Orthorhombic Si5C7 from first principles

The starting structure is that of C (P6_3/mmc), with 5/12 of the C replaced by Si in one ordered arrangement.

We optimised the atoms and lattice with plane-wave rev-vdW-DF2 in VASP, keeping the symmetry.

Computing times, on virtual CPUs of a shared server
Method | k-points | One run
rev-vdW-DF2 (VASP) | 10×10×4 | not given
r2SCAN (GPAW) | 10×10×4 | 12 min on 8 CPUs
One run is the wall time to compute the 12-atom cell from scratch, at fixed geometry with those k-points, plus any analysis of its bands, orbitals and charges, which differs between methods.

A machine-learned potential finds that this structure, once disturbed, distorts and gains at least 207 meV per atom. The density of states is a broadened average over interpolated bands, and can be 20% or more from the value at the Fermi level itself. The orbitals' densities at the program's own Fermi level add up to more than the rev-vdW-DF2 density of states. Two such values in three are over 10% too low, and some by half. The formation energy's elemental references include diamond-cubic C.

The crystal is orthorhombic (Amm2). Its primitive cell in extended XYZ format, in Å:
12
Lattice="0 2.8368 0 0 -1.4184 -8.1807 -6.8399 0 0" pbc="T T T"
C 0 1.418 -7.74
C -3.42 0 -0.283
C -3.42 1.418 -0.941
C 0 1.418 -2.287
C 0 0 -5.012
C -3.42 0 -6.37
C -3.42 1.418 -7.027
Si 0 0 -6.771
Si -3.42 1.418 -2.788
Si 0 0 -1.304
Si -3.42 0 -4.521
Si 0 1.418 -4.039

At 0 K, local-orbital LDA in the program CP2K finds it unstable, with imaginary vibration at the zone centre (down to 171i cm⁻¹). In rev-vdW-DF2 it is unstable against its elements.

Formation energy (eV/atom): rev-vdW-DF2 gives 0.672
Volume per atom (Å³): rev-vdW-DF2 gives 13.23
Density of states within 0.4 eV of E_F (states/eV per atom): rev-vdW-DF2 gives 0.17

It has no band gap in rev-vdW-DF2, and the states at the Fermi level are mainly C p and Si p. The tight-binding model GFN1-xTB has no result, as it relaxes the crystal to another structure.